La4CoCd (F-43m)

The starting structure is Materials Project mp-581510.

Method
VASP relaxed the atoms and the lattice in PBE, with PBE PAW potentials (Co, Cd, La), a 520 eV cutoff, Gaussian smearing of 0.1 eV and 3×3×3 k-points along the computed cell's own vectors. The spins are collinear and spin–orbit coupling is left out, so no moment has an orbital part. An atom's moment is the part within a sphere round it, so the atoms' moments needn't add up to the cell's.

Computing times, on virtual CPUs of a shared Intel Xeon server
Method | k-points | Work | Runs | Total CPU time
PBE (VASP) | 3×3×3 | 1 cell of 24 atoms, relaxed | 4 | 7.2 h
A total includes any relaxation, mostly from another method's geometry, and further runs for band edges, spin states, other properties or references, whose cells and meshes can differ.

The PBE formation energy is against the pure elements, each relaxed by the same method, and has no fitted corrections. In a test on known compounds, such values lay typically 0.05 eV per atom from measured enthalpies, and over 0.18 in one case of ten. It doesn't show whether the crystal is stable against other compounds.

Structure
The crystal is cubic (F-43m). Its 24-atom cell in POSCAR format:
La4CoCd
1.0
0 7.0603 7.0603
7.0603 0 7.0603
7.0603 7.0603 0
Co Cd La
4 4 16
Direct
0.3599 0.9202 0.3599
0.3599 0.3599 0.3599
0.9202 0.3599 0.3599
0.3599 0.3599 0.9202
0.9211 0.2368 0.9211
0.9211 0.9211 0.2368
0.9211 0.9211 0.9211
0.2368 0.9211 0.9211
0.9406 0.9406 0.5594
0.9406 0.5594 0.9406
0.9406 0.5594 0.5594
0.6902 0.6902 0.3098
0.1544 0.1544 0.1544
0.6902 0.3098 0.3098
0.1544 0.1544 0.5368
0.1544 0.5368 0.1544
0.6902 0.3098 0.6902
0.3098 0.3098 0.6902
0.3098 0.6902 0.3098
0.5594 0.9406 0.9406
0.5594 0.5594 0.9406
0.5368 0.1544 0.1544
0.3098 0.6902 0.6902
0.5594 0.9406 0.5594

Spin moments in μB, in the same order of atoms:
PBE: 0.00 0.00 0.00 0.00 0.00 0.00 0.00 0.00 0.00 0.00 0.00 0.00 0.00 0.00 0.00 0.00 0.00 0.00 0.00 0.00 0.00 0.00 0.00 0.00

Results
Net spin moment of the 24-atom cell: PBE gives 0.00 μB
Formation energy: PBE gives −0.205 eV/atom
Volume: PBE gives 29.33 Å³ per atom

In PBE the state given has no atom with a moment of 0.1 μB or more, and no gap or one of under 0.1 eV. Its spins started with sizes of 2.5 μB on Co. The crystal was first relaxed from a start with parallel spins, and two other patterns of signs were then tried at that geometry. Both ended with much the same moments as the first. An order that wasn't tried may lie lower. The relaxation kept the symmetry of the atoms and their starting spins. Any distortions of under 0.02 Å were then averaged out.